Cu5HF4 (R-3m)

Cu5HF4 was built from Li5HF4 (R-3m) by replacing Li by Cu.

How was it computed?
The geometry is from r2SCAN (VASP, 520 eV cutoff) under symmetry constraints. Single-point runs followed with RPA@r2SCAN (VASP). Values from PBEsol (VASP) follow a separate relaxation.

Computing times, on virtual CPUs of a shared Intel Xeon server
Method | k-points | One run
r2SCAN (VASP) | 13×13×13 | 3.6 min on 16 CPUs
PBEsol (VASP) | 13×13×13 | 2 min on 8 CPUs
RPA@r2SCAN (VASP) | n/a | 3.9 h on 16 CPUs
One run is the wall time to compute the 10-atom cell from scratch, at fixed geometry with those k-points, plus any analysis of its bands, orbitals and charges, which differs between methods. The RPA's time for a cell covers about twenty starts of its program, on the primitive cell and several k-meshes, which count as one run.

The cell's proportions changed by 32% as it relaxed. A machine-learned potential finds that this structure, once disturbed, distorts and gains at least 129 meV per atom. The RPA's numerical error is about 5 meV per atom in a crystal with a clear gap and 15 in one without, or at times three times that, so it doesn't resolve smaller differences. The density of states is a broadened average over interpolated bands, and can be 20% or more from the value at the Fermi level itself.

Where are the atoms?
data_Cu5HF4
_symmetry_space_group_name_H-M 'R-3m'
_symmetry_Int_Tables_number 166
_cell_length_a 2.798
_cell_length_b 2.798
_cell_length_c 43.966
_cell_angle_alpha 90
_cell_angle_beta 90
_cell_angle_gamma 120
loop_
_atom_site_label
_atom_site_fract_x
_atom_site_fract_y
_atom_site_fract_z
H1 0 0 0.5
Cu1 0 0 0
Cu2 0 0 0.1885
Cu3 0 0 0.4051
F1 0 0 0.1082
F2 0 0 0.2971

What does the calculation predict?
Property | Method and value
Formation energy (eV/atom) | r2SCAN gives −0.819, PBEsol gives −0.658, RPA@r2SCAN gives −0.757
Volume per atom (Å³) | r2SCAN gives 9.94, PBEsol gives 9.73
Density of states at E_F (states/eV per atom) | r2SCAN gives 0.29, PBEsol gives 0.35

It has no band gap in r2SCAN, and the states at the Fermi level are mainly Cu d.

What is known of its stability?
At 0 K, the machine-learned potential PET-MAD-S 1.6 finds it unstable, with imaginary vibration at the zone centre (down to 94i cm⁻¹).